Relaxed structures: SiSn

In SiSn, every Si atom was replaced by Ge or Pb. Each began in the structure of SiSn, and the atoms and the lattice relaxed within its symmetry.

SiSn (Pmma), relaxed in r2SCAN (VASP):
{"group": "Pmma", "cell": {"a": 4.179, "b": 4.255, "c": 6.061}, "sites": [["Si", "2f", 0.25, 0.5, 0.6041], ["Sn", "2e", 0.25, 0, 0.8508]]}

SiSn (Pmma), relaxed in TPSS (VASP):
{"group": "Pmma", "cell": {"a": 4.19, "b": 4.288, "c": 6.1}, "sites": [["Si", "2f", 0.25, 0.5, 0.6034], ["Sn", "2e", 0.25, 0, 0.8502]]}

SiSn (Pmma), relaxed in MS0 (VASP):
{"group": "Pmma", "cell": {"a": 4.147, "b": 4.27, "c": 6.054}, "sites": [["Si", "2f", 0.25, 0.5, 0.6045], ["Sn", "2e", 0.25, 0, 0.8507]]}

SiSn (Pmma), relaxed in WC (SIESTA):
{"group": "Pmma", "cell": {"a": 4.195, "b": 4.271, "c": 6.074}, "sites": [["Si", "2f", 0.25, 0.5, 0.6038], ["Sn", "2e", 0.25, 0, 0.8507]]}

GeSn (Pmma), relaxed in TPSS (VASP):
{"group": "Pmma", "cell": {"a": 4.351, "b": 4.385, "c": 6.23}, "sites": [["Ge", "2f", 0.25, 0.5, 0.61], ["Sn", "2e", 0.25, 0, 0.8573]]}

GeSn (Pmma), relaxed in MS0 (VASP):
{"group": "Pmma", "cell": {"a": 4.263, "b": 4.324, "c": 6.254}, "sites": [["Ge", "2f", 0.25, 0.5, 0.6108], ["Sn", "2e", 0.25, 0, 0.8567]]}

GeSn (Pmma), relaxed in WC (SIESTA):
{"group": "Pmma", "cell": {"a": 4.332, "b": 4.364, "c": 6.201}, "sites": [["Ge", "2f", 0.25, 0.5, 0.6097], ["Sn", "2e", 0.25, 0, 0.8574]]}

PbSn (Pmma), relaxed in r2SCAN (VASP):
{"group": "Pmma", "cell": {"a": 4.754, "b": 4.782, "c": 6.798}, "sites": [["Pb", "2f", 0.25, 0.5, 0.6324], ["Sn", "2e", 0.25, 0, 0.8811]]}

PbSn (Pmma), relaxed in TPSS (VASP):
{"group": "Pmma", "cell": {"a": 4.785, "b": 4.82, "c": 6.848}, "sites": [["Pb", "2f", 0.25, 0.5, 0.6321], ["Sn", "2e", 0.25, 0, 0.8811]]}

PbSn (Pmma), relaxed in MS0 (VASP):
{"group": "Pmma", "cell": {"a": 4.716, "b": 4.75, "c": 6.755}, "sites": [["Pb", "2f", 0.25, 0.5, 0.6319], ["Sn", "2e", 0.25, 0, 0.8795]]}

PbSn (Pmma), relaxed in WC (SIESTA):
{"group": "Pmma", "cell": {"a": 4.755, "b": 4.784, "c": 6.794}, "sites": [["Pb", "2f", 0.25, 0.5, 0.6324], ["Sn", "2e", 0.25, 0, 0.881]]}

GeSn (Pmma), held on the lattice of SiSn, relaxed in r2SCAN (VASP):
{"group": "Pmma", "cell": {"a": 4.181, "b": 4.256, "c": 6.055}, "sites": [["Ge", "2f", 0.25, 0.5, 0.6095], ["Sn", "2e", 0.25, 0, 0.8555]]}

GeSn (Pmma), held on the lattice of SiSn, relaxed in PBEsol (VASP):
{"group": "Pmma", "cell": {"a": 4.169, "b": 4.248, "c": 6.025}, "sites": [["Ge", "2f", 0.25, 0.5, 0.6094], ["Sn", "2e", 0.25, 0, 0.855]]}

GeSn (Pmma), held on the lattice of SiSn, relaxed in TPSS (VASP):
{"group": "Pmma", "cell": {"a": 4.193, "b": 4.29, "c": 6.093}, "sites": [["Ge", "2f", 0.25, 0.5, 0.6104], ["Sn", "2e", 0.25, 0, 0.8552]]}

GeSn (Pmma), held on the lattice of SiSn, relaxed in MS0 (VASP):
{"group": "Pmma", "cell": {"a": 4.148, "b": 4.271, "c": 6.051}, "sites": [["Ge", "2f", 0.25, 0.5, 0.6069], ["Sn", "2e", 0.25, 0, 0.8541]]}

GeSn (Pmma), held on the lattice of SiSn, relaxed in WC (SIESTA):
{"group": "Pmma", "cell": {"a": 4.199, "b": 4.273, "c": 6.065}, "sites": [["Ge", "2f", 0.25, 0.5, 0.6099], ["Sn", "2e", 0.25, 0, 0.8558]]}
